Relaxed structures from a DFT study of Ga on Ce's site in CeO2 (Fm-3m)

They can include metastable forms and reference structures, such as a clean host or a free molecule. Learned potentials proposed many of the starting structures, and made any amorphous part.

A periodic cell (Ce19GaO40, charge -1), relaxed in r2SCAN:
60
Lattice="-2.7188 5.4377 8.1565 8.1565 5.4377 2.7188 -8.1565 5.4377 -2.7188" pbc="T T T"
Ga -8.152 5.438 -2.712
O -7.011 6.558 -1.577
O -4.14 6.825 -1.343
Ce -2.689 2.69 0.023
Ce -5.454 5.407 -0.03
Ce 0.004 5.435 0.002
Ce -2.714 8.183 -0.025
O -1.14 9.755 1.143
O -4.082 4.05 1.322
O -6.781 6.825 1.285
O -1.359 6.914 1.336
O 1.335 3.962 1.361
O 4.008 4.115 1.387
O -1.356 4.189 1.37
O 1.371 6.691 1.355
O -4.082 6.777 1.395
O -4.004 9.49 1.377
O 1.547 9.317 1.536
Ce -0.03 2.697 2.712
Ce 2.711 5.422 2.727
Ce -2.726 5.457 2.713
Ce -5.437 8.159 2.722
Ce 0.026 8.186 2.688
Ce -2.687 10.909 2.697
O -1.385 6.768 4.012
O -1.375 9.488 4.011
O -1.339 4.054 4.142
O 1.392 4.099 4.082
O 1.321 6.826 4.084
O 4.014 6.758 4.065
O -6.876 9.49 4.064
O -4.108 9.539 4.076
O 1.346 9.558 4.145
O -1.332 12.201 4.146
O -4.04 12.265 4.076
O -4.091 6.828 4.156
O 6.621 7.002 4.264
O -9.738 9.757 4.294
Ce -2.69 8.135 5.449
Ce 2.721 8.156 5.437
Ce -5.428 10.855 5.43
Ce 0.008 10.897 5.447
Ce -0.031 5.47 5.458
Ce -2.735 13.626 5.463
O -1.18 7.002 6.612
O 4.093 9.559 6.729
O 1.426 6.758 6.812
O -4.052 9.396 6.8
O -6.728 9.549 6.772
O 1.365 9.486 6.834
O -1.359 9.625 6.788
O -4.083 12.124 6.803
O 1.364 12.216 6.765
O -1.358 12.354 6.822
O -3.861 6.55 7.016
Ce -0.028 8.128 8.139
Ce 2.74 10.847 8.187
Ce -0.006 13.618 8.188
O 3.884 9.302 9.328
O 1.428 12.263 9.5

A periodic cell (Ce19GaO40, charge +1), relaxed in r2SCAN:
60
Lattice="-2.7188 5.4377 8.1565 8.1565 5.4377 2.7188 -8.1565 5.4377 -2.7188" pbc="T T T"
O -4.045 4.061 -1.34
O -4.254 6.804 -1.339
Ce -2.664 2.697 0.018
Ce 0.008 5.461 0.024
Ce -2.723 8.173 0.031
Ga 0.065 10.21 0.046
Ce -5.354 5.333 0.059
O -6.792 6.777 1.099
O -1.26 9.593 1.318
O 1.401 3.942 1.383
O -4.05 4.061 1.401
O -1.331 4.168 1.387
O -4.065 6.77 1.37
O 1.355 6.76 1.396
O 4.043 6.778 1.355
O -1.36 6.863 1.428
O -4.046 9.495 1.369
O 1.355 9.538 1.384
Ce 2.729 5.434 2.737
Ce -5.423 8.163 2.696
Ce -2.678 10.918 2.717
Ce -0.096 2.781 2.763
Ce -2.709 5.475 2.759
Ce 0.012 8.148 2.784
O -4.063 6.828 4.04
O -1.358 4.093 4.12
O 1.353 4.076 4.117
O 1.375 6.777 4.106
O 4.074 6.77 4.074
O -6.797 9.526 4.098
O -4.105 9.541 4.087
O -1.356 9.542 4.061
O 1.389 9.493 4.118
O -4.07 12.253 4.097
O -1.338 6.818 4.208
O 6.738 6.937 4.24
O -9.519 9.522 4.165
O -1.346 12.261 4.171
Ce -2.789 8.228 5.441
Ce 0.003 10.883 5.429
Ce 0.031 5.407 5.466
Ce 2.748 8.149 5.461
Ce -5.447 10.894 5.453
Ce -2.729 13.606 5.474
O -4.186 6.968 6.687
O 1.366 12.262 6.714
O 1.355 6.819 6.814
O -1.329 9.54 6.797
O 1.383 9.548 6.81
O -4.05 9.615 6.819
O -1.37 12.242 6.846
O -4.146 12.302 6.827
O -1.405 6.806 6.887
O 4.093 9.535 6.854
Ce 0.085 8.261 8.121
Ce 2.774 10.93 8.191
Ce 0.03 13.571 8.175
O -1.802 6.517 8.266
O 1.433 9.523 9.52
O 4.194 9.62 9.613

A periodic cell (Ce19GaO40, charge +3), relaxed in r2SCAN:
60
Lattice="-2.7188 5.4377 8.1565 8.1565 5.4377 2.7188 -8.1565 5.4377 -2.7188" pbc="T T T"
O -4.284 6.828 -1.349
Ce -2.691 2.757 -0.084
Ce 0.015 5.458 0.018
Ce -2.74 8.132 0.029
Ga 0.018 9.956 0.024
Ce -5.374 5.348 0.057
O 0.368 0.973 0.586
O -0.936 1.445 1.107
O -6.785 6.808 1.148
O -1.302 9.508 1.34
O 1.42 3.991 1.396
O -4.074 4.062 1.355
O -1.35 4.101 1.401
O -4.057 6.753 1.354
O 1.358 6.751 1.355
O 4.029 6.822 1.351
O -4.053 9.487 1.376
O 1.359 9.483 1.364
O -1.344 6.806 1.46
Ce -2.698 5.45 2.748
Ce 2.783 5.461 2.724
Ce -5.408 8.146 2.703
Ce -2.704 10.817 2.732
Ce -0.004 2.859 2.807
Ce 0.029 8.118 2.795
O -4.025 6.816 4.01
O -1.385 12.265 3.974
O -1.314 4.094 4.126
O 1.381 4.107 4.116
O 1.478 6.79 4.077
O 4.303 6.786 4.081
O -6.779 9.528 4.085
O -4.078 9.529 4.088
O -1.365 9.528 4.053
O 1.375 9.502 4.1
O -9.516 9.61 4.145
O -4.126 12.222 4.092
O -1.292 6.818 4.339
Ce 2.769 8.158 5.442
Ce -5.468 10.911 5.438
Ce 0.007 10.898 5.393
Ce -2.736 13.584 5.416
Ce 0.073 5.397 5.458
Ce -2.789 8.221 5.45
O -4.247 6.988 6.603
O 1.373 12.263 6.719
O 1.248 6.845 6.792
O -6.766 9.53 6.792
O 4.13 9.508 6.811
O -4.045 9.614 6.813
O -1.275 9.565 6.755
O 1.439 9.576 6.786
O -4.154 12.268 6.83
O -1.376 12.276 6.757
O -1.833 7.145 7.62
Ce 0.154 8.358 8.142
Ce 0.037 13.57 8.141
Ce 2.794 10.936 8.157
O 1.454 9.568 9.523
O 4.164 9.533 9.571

A periodic cell (Ce19GaO40, atomic moments summing to 0.9 μB), relaxed in r2SCAN:
60
Lattice="-2.7188 5.4377 8.1565 8.1565 5.4377 2.7188 -8.1565 5.4377 -2.7188" pbc="T T T"
O -7.073 6.552 -1.572
O -4.18 6.827 -1.34
Ce -2.715 2.718 -0.007
Ce -5.458 5.4 -0.009
Ce -0.01 5.436 0.008
Ce -2.725 8.168 -0.025
O -1.146 9.764 1.146
O -4.09 4.056 1.318
O -6.786 6.836 1.288
O -1.358 6.908 1.343
O 1.335 3.969 1.373
O -1.374 4.143 1.393
O 4.008 4.119 1.394
O 1.369 6.687 1.351
O -4.085 6.777 1.409
O -3.999 9.491 1.387
O 1.544 9.312 1.545
Ce 0 2.736 2.749
Ce 2.726 5.43 2.734
Ce -2.727 5.463 2.722
Ce -5.436 8.152 2.733
Ce 0.03 8.177 2.7
Ce -2.71 10.87 2.728
O -1.372 6.774 4.024
O -1.38 9.497 4.014
O 1.399 4.1 4.082
O 1.358 6.83 4.077
O 4.081 6.777 4.088
O -6.88 9.491 4.066
O -4.111 9.536 4.076
O -1.356 12.226 4.095
O -4.06 12.251 4.088
O -1.335 4.064 4.161
O -4.092 6.821 4.183
O 6.715 6.926 4.19
O 1.339 9.56 4.152
O -9.739 9.74 4.298
Ce -2.685 8.139 5.447
Ce 2.723 8.162 5.445
Ce -5.445 10.861 5.431
Ce 0.001 10.902 5.442
Ce -0.021 5.474 5.459
Ce -2.749 13.617 5.465
O -1.193 6.992 6.627
O 4.096 9.55 6.73
O 1.413 6.769 6.812
O -4.063 9.396 6.803
O -6.732 9.548 6.777
O 1.359 9.493 6.835
O -1.368 9.622 6.79
O -4.106 12.12 6.813
O 1.355 12.217 6.761
O -1.37 12.343 6.803
O -3.87 6.548 7.055
Ce -0.028 8.148 8.13
Ga -2.712 16.283 8.141
Ce 2.722 10.838 8.183
Ce -0.017 13.614 8.179
O 3.877 9.305 9.335
O 1.422 12.271 9.506

A periodic cell (Ce19GaO40, charge +2, atomic moments summing to 0.9 μB), relaxed in r2SCAN:
60
Lattice="-2.7188 5.4377 8.1565 8.1565 5.4377 2.7188 -8.1565 5.4377 -2.7188" pbc="T T T"
O -4.046 4.068 -1.343
O -4.266 6.812 -1.344
Ce -2.645 2.693 -0.003
Ce 0.009 5.454 0.019
Ce -2.737 8.152 0.037
Ce -5.354 5.337 0.067
Ga 0.008 10.077 0.055
O -6.795 6.774 1.114
O -1.294 9.521 1.338
O 1.409 3.958 1.374
O -4.048 4.053 1.394
O -1.333 4.14 1.375
O -4.061 6.762 1.369
O 1.366 6.772 1.384
O -4.052 9.495 1.366
O 1.352 9.55 1.38
O -1.353 6.826 1.453
Ce 2.746 5.446 2.734
Ce -5.427 8.165 2.687
Ce -2.676 10.91 2.7
Ce -0.084 2.771 2.755
Ce -2.707 5.458 2.758
Ce 0.013 8.129 2.795
O -4.056 6.838 4.025
O -1.365 9.541 4.05
O -1.344 4.088 4.111
O 1.354 4.077 4.107
O 1.399 6.764 4.093
O 4.112 6.774 4.075
O -6.8 9.536 4.088
O -4.101 9.546 4.081
O 1.384 9.479 4.116
O -4.098 12.252 4.097
O -1.367 12.259 4.134
O 6.813 6.894 4.177
O -9.533 9.523 4.16
O -1.327 6.814 4.278
Ce 0.046 5.386 5.444
Ce -2.802 8.251 5.407
Ce -5.462 10.901 5.446
Ce 0.001 10.89 5.415
Ce 2.753 8.149 5.456
Ce -2.736 13.599 5.46
O -4.146 6.975 6.668
O 1.368 12.271 6.706
O 1.302 6.838 6.799
O -1.312 9.511 6.777
O 4.108 9.536 6.847
O -4.049 9.621 6.803
O 1.41 9.577 6.81
O -1.373 12.23 6.822
O -4.152 12.292 6.835
O -1.442 6.791 7.13
Ce 0.146 8.331 8.146
Ce 2.799 10.946 8.189
Ce 0.037 13.57 8.158
O -1.881 6.45 8.366
O 1.445 9.548 9.524
O 1.346 12.232 9.504
O 4.165 9.588 9.602

A periodic cell (Ce19GaO40, charge +1), relaxed in r2SCAN:
60
Lattice="-2.7188 5.4377 8.1565 8.1565 5.4377 2.7188 -8.1565 5.4377 -2.7188" pbc="T T T"
O -4.125 4.083 -1.336
O -4.227 6.807 -1.343
O -6.937 6.852 -1.321
Ce -2.763 2.783 -0.075
Ce -5.483 5.418 0.021
Ce -0.017 5.44 0.018
Ce -2.73 8.19 0.054
O -0.177 1.066 1.071
O 1.246 9.614 1.176
O -1.375 3.944 1.378
O -4.119 4.098 1.365
O 1.387 4.124 1.399
O -1.369 6.722 1.366
O -6.814 6.809 1.384
O -4.09 6.797 1.373
O 1.319 6.842 1.351
O 3.996 6.812 1.377
O -4.172 9.525 1.385
O -1.539 9.402 1.532
Ce -2.735 5.436 2.728
Ce 2.737 5.468 2.727
Ce -0.033 8.189 2.694
Ce 0.005 2.822 2.821
Ce -5.457 8.139 2.752
Ce -2.768 10.765 2.807
O -9.442 9.407 3.988
O 1.342 9.521 4.029
O -1.399 12.27 3.965
O -1.383 4.127 4.076
O 1.321 4.103 4.112
O -4.06 6.749 4.079
O -1.327 6.832 4.106
O 1.457 6.817 4.083
O 4.336 6.799 4.09
O -4.083 9.469 4.114
O -6.778 9.552 4.106
O -4.129 12.184 4.093
O -1.369 9.53 4.176
Ga -10.575 10.569 5.144
Ce 2.738 8.163 5.445
Ce -0.011 10.868 5.44
Ce -2.74 13.585 5.434
Ce 0.006 5.459 5.453
Ce -2.749 8.105 5.506
Ce -5.484 10.912 5.456
O -4.247 6.968 6.74
O 1.321 6.85 6.798
O -1.373 9.436 6.847
O 1.344 9.532 6.774
O -4.105 9.63 6.819
O -1.404 12.164 6.757
O 1.347 12.247 6.82
O -4.153 12.342 6.801
O -1.46 6.597 6.898
O 4.056 9.475 6.852
Ce -0.003 8.187 8.134
Ce -0.03 13.586 8.139
Ce 2.741 10.913 8.211
O 1.431 9.527 9.515
O 4.272 9.698 9.687

A periodic cell (Ce19GaO40, charge -1), relaxed in r2SCAN:
60
Lattice="-2.7188 5.4377 8.1565 8.1565 5.4377 2.7188 -8.1565 5.4377 -2.7188" pbc="T T T"
O -6.781 6.825 -1.325
Ce -2.718 2.693 0.027
Ce -5.49 5.434 -0.037
Ce -2.776 8.12 -0.031
O -1.213 9.708 1.118
O -4.104 4.043 1.334
O 1.307 4.073 1.327
O 1.34 6.748 1.343
O -1.397 6.895 1.329
O 4 4.077 1.372
O -1.385 4.176 1.353
O -6.823 6.809 1.38
O -4.117 6.776 1.37
O -4.031 9.478 1.36
O 1.487 9.378 1.498
Ce -0.004 2.69 2.685
Ce -2.753 5.437 2.704
Ce 2.689 5.421 2.708
Ce -5.466 8.157 2.722
Ce 0.011 8.189 2.677
Ce -2.714 10.899 2.678
O -1.406 6.756 4.013
O -1.398 9.479 3.979
O -4.07 12.247 4.046
O -1.373 4.041 4.125
O 1.378 4.091 4.063
O -4.124 6.805 4.129
O 1.305 6.819 4.063
O 4 6.754 4.053
O -6.913 9.485 4.053
O -4.135 9.523 4.065
O 1.319 9.538 4.124
O -1.367 12.188 4.117
O 6.63 6.975 4.227
O -9.768 9.708 4.231
Ce -0.048 5.475 5.446
Ce -2.71 8.132 5.426
Ce 2.685 8.149 5.424
Ce -5.455 10.841 5.414
Ce -0.021 10.882 5.435
Ce -2.753 13.56 5.4
O -1.233 6.973 6.632
O 4.056 9.53 6.741
O 1.394 6.754 6.79
O -4.083 9.386 6.787
O -6.761 9.525 6.766
O 1.33 9.491 6.811
O -1.401 9.605 6.762
O -4.093 12.133 6.769
O -6.798 12.223 6.783
O 1.333 12.214 6.797
O -1.374 12.337 6.794
O -3.937 6.547 6.949
Ce 2.659 10.845 8.129
Ce -2.743 10.88 8.141
Ce -0.06 8.114 8.159
Ce -0.04 13.625 8.194
O 3.926 9.359 9.381
O 1.386 12.241 9.499
Ga 5.058 10.514 10.503

A periodic cell (Ce38GaO78, charge -1), relaxed in r2SCAN:
117
Lattice="-8.1565 5.4377 8.1565 -8.1565 -8.1565 5.4377 8.1565 5.4377 8.1565" pbc="T T T"
O -1.134 -1.132 1.136
Ce -2.694 0.028 2.694
O -1.373 -1.371 4.004
O 1.366 1.369 3.996
O -4.083 -4.081 4.066
O -4.089 -1.353 4.085
O -4.072 1.372 4.073
O -1.346 1.343 4.151
Ce -5.463 -5.459 5.408
Ce -2.725 -2.718 5.424
Ce -5.432 0.013 5.434
Ce -0.001 0 5.437
Ce -2.736 2.72 5.444
Ce 2.712 2.717 5.421
O -7.027 -7.02 6.572
O -6.785 -4.149 6.806
O -4.071 -4.068 6.792
O -6.793 -1.358 6.796
O -4.078 -1.358 6.795
O -1.363 -1.358 6.796
O -6.786 1.434 6.783
O -4.073 1.351 6.801
O -1.359 1.36 6.828
O 1.36 1.361 6.77
O -4.168 4.068 6.787
O -1.406 4.077 6.794
O 1.312 4.078 6.798
O 3.997 4.098 6.809
O -7.027 4.304 7.02
Ce -8.188 -5.462 8.131
Ce -5.433 -2.729 8.158
Ce -8.157 -0.001 8.153
Ce -2.725 0.002 8.168
Ce -5.464 2.744 8.183
Ce -0.004 2.715 8.163
Ga 8.155 5.439 8.156
O -9.52 -4.078 9.508
O -6.796 -4.082 9.521
O -4.073 -4.089 9.518
O -6.798 -1.391 9.513
O -4.089 -1.363 9.507
O -9.522 -1.333 9.514
O -6.81 1.284 9.498
O -9.52 1.441 9.519
O -4.082 1.366 9.525
O -1.362 1.369 9.52
O 1.366 1.353 9.514
O -3.999 4.093 9.497
O -1.314 4.083 9.515
O 1.404 4.076 9.518
O 4.167 4.071 9.525
O -1.374 -1.344 9.586
O -6.606 3.886 9.699
Ce -8.127 2.742 10.849
Ce -5.462 5.408 10.85
Ce -8.153 -2.723 10.869
Ce -2.694 -2.745 10.898
Ce -10.869 0.017 10.871
Ce -5.422 -0.006 10.873
Ce 0.03 -0.021 10.899
Ce -2.712 2.706 10.877
Ce 2.734 2.728 10.874
Ce 0.004 5.445 10.879
O -9.47 -1.361 12.231
O -6.751 -1.355 12.23
O -3.988 -1.349 12.222
O -1.365 1.28 12.228
O -9.519 1.353 12.229
O -6.792 1.369 12.232
O -4.08 1.361 12.241
O 1.346 1.438 12.249
O -4.088 4.067 12.223
O -1.364 4.055 12.235
O 1.359 4.113 12.234
O -4.077 6.79 12.233
O -1.363 6.8 12.24
O 1.362 6.803 12.226
O -12.155 -1.371 12.25
O -6.818 4.097 12.294
O -1.133 -1.586 12.455
Ce -10.875 -2.717 13.592
Ce -5.439 -2.718 13.592
Ce -8.161 0.006 13.585
Ce -2.697 -0.021 13.625
Ce -5.435 2.716 13.593
Ce 0.001 2.722 13.594
Ce -2.723 5.439 13.59
Ce -0.031 8.183 13.616
O -1.554 9.329 14.758
O -6.844 -1.356 14.949
O -4.16 -1.377 14.939
O -9.515 1.361 14.918
O -1.341 1.424 14.937
O -4.07 6.808 14.94
O -9.563 -1.355 14.955
O -12.324 -1.346 14.959
O -6.796 1.36 14.978
O -4.069 1.352 14.963
O -6.796 4.079 14.951
O -4.077 4.079 14.952
O -1.361 4.079 14.951
O -1.341 6.735 14.968
O -1.554 -1.171 15.143
Ce -10.892 0.001 16.304
Ce -5.444 0.005 16.326
Ce -8.158 2.722 16.311
Ce -2.723 2.72 16.315
Ce -5.436 5.442 16.31
Ce -2.696 8.18 16.279
O -9.503 1.379 17.596
O -6.82 4.061 17.611
O -6.79 1.352 17.75
O -4.078 1.37 17.672
O -4.088 4.093 17.68
O -4.079 6.799 17.664
Ce -5.462 2.751 19.055
O -6.603 4.275 20.204

A periodic cell (Ce38GaO78, charge +1), relaxed in r2SCAN:
117
Lattice="-8.1565 5.4377 8.1565 -8.1565 -8.1565 5.4377 8.1565 5.4377 8.1565" pbc="T T T"
O -1.272 -1.307 1.295
Ce -2.697 0.035 2.687
O 1.353 1.342 3.798
O -1.346 -1.356 4.038
O -4.064 -4.063 4.063
O -4.077 -1.352 4.069
O -4.076 1.366 4.071
O -1.359 1.369 4.152
Ce -5.381 -5.359 5.38
Ce -2.706 -2.696 5.429
Ce -5.435 -0.015 5.42
Ce -0.007 -0.006 5.42
Ce 2.721 2.725 5.407
O -7.27 -7.086 5.506
Ce -2.73 2.707 5.452
O 1.355 1.358 6.681
O -6.784 -4.236 6.796
O -4.066 -4.065 6.769
O -6.798 -1.422 6.796
O -4.082 -1.361 6.794
O -1.356 -1.356 6.753
O -6.796 1.326 6.794
O -4.083 1.354 6.793
O -1.36 1.355 6.822
O -4.087 4.07 6.806
O -1.371 4.084 6.8
O 1.368 4.072 6.79
O 4.106 4.061 6.77
O -6.809 4.05 6.855
Ce -2.729 -0.012 8.145
Ce -0.007 2.726 8.136
Ce -8.277 -5.376 8.181
Ce -5.443 -2.73 8.163
Ce -8.157 0.002 8.157
Ce -5.425 2.684 8.165
Ga -8.11 4.753 8.165
O -1.35 -1.36 9.449
O -9.55 -4.067 9.514
O -6.835 -4.068 9.529
O -4.105 -4.095 9.489
O -6.798 -1.355 9.511
O -4.079 -1.369 9.517
O -9.516 -1.342 9.515
O -4.086 1.349 9.512
O -9.526 1.382 9.521
O -6.803 1.373 9.521
O -1.381 1.363 9.524
O 1.339 1.37 9.453
O -6.808 4.114 9.531
O -4.068 4.062 9.529
O -1.359 4.084 9.505
O 1.363 4.08 9.51
O 4.11 4.067 9.503
Ce 2.719 2.735 10.85
Ce -8.163 -2.705 10.886
Ce -2.695 -2.683 10.902
Ce -10.873 0.002 10.858
Ce -5.438 -0.011 10.883
Ce -0.079 0.03 10.858
Ce -8.151 2.707 10.895
Ce -2.711 2.711 10.882
Ce -5.385 5.341 10.923
Ce -0.016 5.437 10.871
O -1.5 -1.203 12.095
O -12.262 -1.35 12.222
O -9.543 -1.362 12.237
O -6.83 -1.364 12.234
O -4.135 -1.382 12.243
O -6.797 1.346 12.248
O -4.074 1.347 12.235
O -9.513 1.36 12.242
O -1.34 1.425 12.241
O 1.383 1.36 12.204
O -4.072 4.062 12.241
O -1.357 4.1 12.236
O 1.358 4.076 12.224
O -4.075 6.772 12.249
O -1.362 6.808 12.226
O 1.357 6.787 12.23
O -6.775 4.054 12.275
Ce -10.897 -2.719 13.589
Ce -5.445 -2.722 13.584
Ce -8.176 -0.001 13.6
Ce -2.701 -0.022 13.591
Ce -5.435 2.687 13.621
Ce 0.002 2.725 13.584
Ce -2.71 5.449 13.608
Ce -0.002 8.148 13.578
O -6.847 -1.361 14.949
O -4.126 -1.38 14.943
O -1.366 6.841 14.95
O -12.429 -1.354 14.959
O -9.61 -1.358 14.951
O -9.517 1.362 14.973
O -6.804 1.354 14.967
O -4.084 1.352 14.968
O -1.359 1.442 14.952
O -6.805 4.075 15.003
O -4.085 4.078 14.955
O -1.357 4.125 14.953
O -4.09 6.798 14.956
O -1.267 9.595 15.009
O -1.453 -1.221 15.1
Ce -10.895 0.009 16.321
Ce -5.443 -0.017 16.308
Ce -8.162 2.716 16.326
Ce -2.739 2.742 16.306
Ce -5.447 5.437 16.316
Ce -2.732 8.167 16.303
O -6.799 1.348 17.693
O -9.533 1.351 17.697
O -4.098 1.359 17.688
O -4.079 4.069 17.666
O -4.092 6.789 17.667
O -6.786 4.078 17.774
Ce -5.426 2.666 19.02
O -6.856 4.066 20.45

A periodic cell (Ce38GaO78, charge +3), relaxed in r2SCAN:
117
Lattice="-8.1565 5.4377 8.1565 -8.1565 -8.1565 5.4377 8.1565 5.4377 8.1565" pbc="T T T"
O -1.314 -1.358 1.34
Ce -2.728 -0.059 2.732
O 1.378 1.376 3.849
O -1.37 1.387 3.981
O -4.025 -4.049 4.082
O -4.056 -1.351 4.068
O -1.341 -1.353 4.062
O -4.078 1.333 4.078
Ce -5.306 -5.275 5.431
Ce -5.434 -0.01 5.431
Ce 0.006 0.006 5.422
Ce -2.716 2.699 5.436
Ce 2.739 2.723 5.434
Ce -2.675 -2.69 5.452
O -7.83 -7.185 6.02
O 1.362 1.355 6.692
O -6.763 -4.182 6.83
O -4.031 -4.038 6.803
O -6.79 -1.393 6.806
O -1.336 -1.351 6.753
O -4.068 -1.349 6.801
O -6.788 1.377 6.798
O -4.069 1.357 6.792
O -1.348 1.357 6.752
O -4.072 4.061 6.792
O -1.369 4.088 6.815
O 1.377 4.078 6.809
O 4.101 4.063 6.791
O -6.817 4.158 6.857
Ce -2.717 -0.008 8.139
Ce 0.001 2.732 8.131
Ce 2.724 5.427 8.149
Ce -5.418 -2.69 8.186
Ce -8.156 0.001 8.166
Ce -5.398 2.68 8.166
Ga -8.151 4.517 8.176
Ce -2.747 5.435 8.158
Ce -8.18 -5.283 8.265
O -1.341 -1.364 9.429
O 1.327 1.354 9.448
O -4.085 -4.091 9.512
O -9.512 -4.05 9.549
O -4.072 -1.359 9.523
O -9.514 -1.341 9.522
O -6.792 -1.344 9.524
O -9.53 1.363 9.533
O -6.802 1.365 9.527
O -4.082 1.364 9.503
O -1.376 1.361 9.513
O -6.805 4.078 9.521
O -4.069 4.08 9.528
O -1.365 4.087 9.507
O 1.356 4.074 9.515
O 4.087 4.058 9.521
O -6.806 -4.041 9.558
Ce -8.168 -2.684 10.919
Ce -2.714 -2.696 10.888
Ce -10.878 -0.005 10.859
Ce -5.451 -0.003 10.877
Ce -0.101 0.032 10.861
Ce -8.146 2.673 10.922
Ce -2.704 2.734 10.864
Ce 2.704 2.721 10.855
Ce 0 5.426 10.876
Ce -5.374 5.345 10.952
O -1.585 -1.186 12.025
O -12.395 -1.344 12.224
O 1.423 1.348 12.18
O -4.065 1.361 12.217
O -1.333 1.432 12.245
O -4.071 4.065 12.239
O -1.346 4.096 12.239
O 1.363 4.062 12.239
O -1.348 6.803 12.234
O 1.363 6.777 12.228
O -9.6 -1.358 12.251
O -6.863 -1.358 12.252
O -4.18 -1.365 12.253
O -9.49 1.356 12.257
O -6.786 1.354 12.26
O -6.776 4.072 12.292
O -4.059 6.767 12.26
O 0.846 -1.025 13.053
Ce -2.742 0.038 13.497
Ce -8.166 0.001 13.621
Ce -5.438 2.7 13.639
Ce 0.012 2.727 13.594
Ce -2.701 5.436 13.613
Ce 0.005 8.13 13.56
O -0.96 -1.252 14.699
O -4.091 1.354 14.935
O -9.582 -1.361 14.961
O -6.753 -1.366 14.955
O -3.891 -1.368 14.961
O -12.441 -1.34 14.977
O -9.499 1.362 14.99
O -6.798 1.351 14.975
O -1.372 1.38 14.991
O -4.078 4.078 14.957
O -1.343 4.083 14.951
O -4.09 6.792 14.972
O -1.361 6.802 14.957
O -1.299 9.526 15.016
O -6.799 4.078 15.052
Ce -10.873 0.004 16.345
Ce -5.411 -0.025 16.305
Ce -8.156 2.704 16.342
Ce -2.722 2.737 16.3
Ce -5.447 5.432 16.33
Ce -2.754 8.123 16.31
O -9.516 1.348 17.708
O -6.765 1.326 17.684
O -4.069 1.335 17.67
O -4.076 4.044 17.66
O -4.102 6.767 17.679
O -6.796 4.063 17.931
Ce -5.391 2.636 18.996

A periodic cell (Ce38GaO78, atomic moments summing to 0.9 μB), relaxed in r2SCAN:
117
Lattice="-8.1565 5.4377 8.1565 -8.1565 -8.1565 5.4377 8.1565 5.4377 8.1565" pbc="T T T"
O -1.141 -1.11 1.138
Ce -2.719 -0.007 2.722
O -1.378 -1.364 4.012
O 1.363 1.377 4.001
O -4.088 -4.077 4.068
O -4.089 -1.353 4.084
O -4.083 1.363 4.082
O -1.369 1.369 4.092
Ce -5.458 -5.445 5.397
Ce -2.724 -2.722 5.435
Ce -5.442 0.018 5.441
Ce -0.006 0.007 5.438
Ce -2.742 2.726 5.445
Ce 2.714 2.72 5.43
O -7.084 -7.022 6.57
O -6.79 -4.143 6.81
O -4.074 -4.067 6.791
O -6.798 -1.359 6.797
O -4.08 -1.355 6.796
O -1.364 -1.354 6.802
O -6.791 1.433 6.786
O -4.076 1.358 6.807
O -1.361 1.364 6.801
O 1.356 1.365 6.769
O -4.168 4.074 6.785
O -1.409 4.083 6.799
O 1.318 4.088 6.804
O 3.999 4.103 6.814
O -7.021 4.295 7.011
Ce -8.153 -5.428 8.163
Ce -5.428 -2.718 8.157
Ce -8.159 0 8.155
Ce -2.728 0.006 8.166
Ce -5.463 2.745 8.183
Ce -0.005 2.724 8.157
O -9.509 -4.063 9.518
O -6.795 -4.077 9.523
O -4.074 -4.088 9.521
O -6.799 -1.385 9.514
O -4.089 -1.363 9.507
O -9.525 -1.321 9.515
O -6.812 1.29 9.501
O -4.083 1.369 9.526
O -1.36 1.371 9.508
O 1.363 1.358 9.515
O -9.52 1.46 9.519
O -4.002 4.096 9.499
O -1.316 4.088 9.515
O 1.405 4.083 9.518
O 4.161 4.077 9.531
O -1.373 -1.344 9.601
O -6.615 3.899 9.697
Ce -2.701 -2.751 10.891
Ce -8.155 -2.71 10.879
Ce -10.869 0.023 10.87
Ce -5.429 -0.002 10.867
Ce 0.036 -0.012 10.889
Ce -8.121 2.738 10.857
Ce -2.71 2.716 10.867
Ce 2.725 2.729 10.872
Ce -5.457 5.399 10.862
Ce 0.003 5.446 10.881
O -12.161 -1.361 12.249
O -9.474 -1.354 12.234
O -6.752 -1.35 12.235
O -3.995 -1.343 12.225
O -1.369 1.284 12.225
O -9.517 1.359 12.232
O -6.792 1.375 12.233
O -4.078 1.361 12.239
O 1.343 1.439 12.25
O -4.092 4.067 12.222
O -1.364 4.054 12.236
O 1.353 4.109 12.238
O -4.081 6.786 12.233
O -1.368 6.798 12.24
O 1.355 6.806 12.227
O -6.823 4.103 12.296
O -1.143 -1.584 12.476
Ce -10.88 -2.712 13.592
Ce -5.436 -2.711 13.595
Ce -8.16 0.011 13.589
Ce -2.72 0.006 13.583
Ce -5.442 2.723 13.602
Ce -0.004 2.724 13.595
Ce -2.724 5.436 13.589
Ce -0.034 8.178 13.61
O -1.548 9.336 14.769
O -6.816 -1.354 14.95
O -9.518 1.363 14.923
O -4.073 6.813 14.941
O -9.561 -1.351 14.956
O -4.09 -1.354 14.959
O -12.351 -1.345 14.958
O -6.801 1.364 14.982
O -4.079 1.361 14.951
O -1.363 1.367 14.956
O -6.803 4.087 14.951
O -4.079 4.084 14.954
O -1.361 4.055 14.95
O -1.348 6.727 14.968
O -1.454 -1.255 15.057
Ce -10.894 0 16.306
Ce -5.444 0.011 16.331
Ce -8.159 2.723 16.315
Ce -2.728 2.723 16.319
Ce -5.437 5.443 16.31
Ce -2.704 8.174 16.274
Ga 0.003 10.849 16.282
O -9.508 1.376 17.601
O -6.82 4.068 17.616
O -4.074 1.367 17.667
O -4.088 4.092 17.68
O -4.081 6.803 17.662
O -6.789 1.356 17.751
Ce -5.461 2.756 19.053
O -6.616 4.271 20.216
